Relaxed structures: Cu

One point defect at a time was put into strained Cu: Cu vacancy; N interstitial. The perfect cell has 36 atoms. Its lattice was held, and the atoms relaxed.

Cu (P63/mmc), under +2% of biaxial strain in the (0001) plane, relaxed in PBEsol (VASP):
{"group": "P6_3/mmc", "cell": {"a": 2.564, "c": 4.079}, "sites": [["Cu", "2d", "1/3", "2/3", 0.75]]}

A neutral Cu vacancy in Cu (P63/mmc), under +2% of biaxial strain in the (0001) plane, 36-atom cell, relaxed in PBEsol (VASP):
{"group": "P-6m2", "cell": {"a": 7.693, "c": 8.157}, "sites": [["Cu", "1b", 0, 0, 0.5], ["Cu", "1c", "1/3", "2/3", 0], ["Cu", "1d", "1/3", "2/3", 0.5], ["Cu", "1e", "2/3", "1/3", 0], ["Cu", "1f", "2/3", "1/3", 0.5], ["Cu", "6l", 0.331, 0.0001, 0], ["Cu", "6m", 0.0002, 0.3332, 0.5], ["Cu", "6n", 0.11, 0.2201, 0.247], ["Cu", "6n", 0.1107, 0.5554, 0.2492], ["Cu", "6n", 0.4432, 0.2216, 0.2496]]}

A neutral N interstitial in Cu (P63/mmc), under +2% of biaxial strain in the (0001) plane, 36-atom cell, relaxed in PBEsol (VASP):
{"group": "P-3m1", "cell": {"a": 7.693, "c": 8.157}, "sites": [["Cu", "6i", 0.1112, 0.5556, 0.3746], ["Cu", "6i", 0.1113, 0.5557, 0.8742], ["Cu", "6i", 0.1116, 0.2232, 0.3769], ["Cu", "6i", 0.1186, 0.2372, 0.8676], ["Cu", "6i", 0.223, 0.4459, 0.6229], ["Cu", "6i", 0.2241, 0.4481, 0.126], ["N", "1a", 0, 0, 0]]}
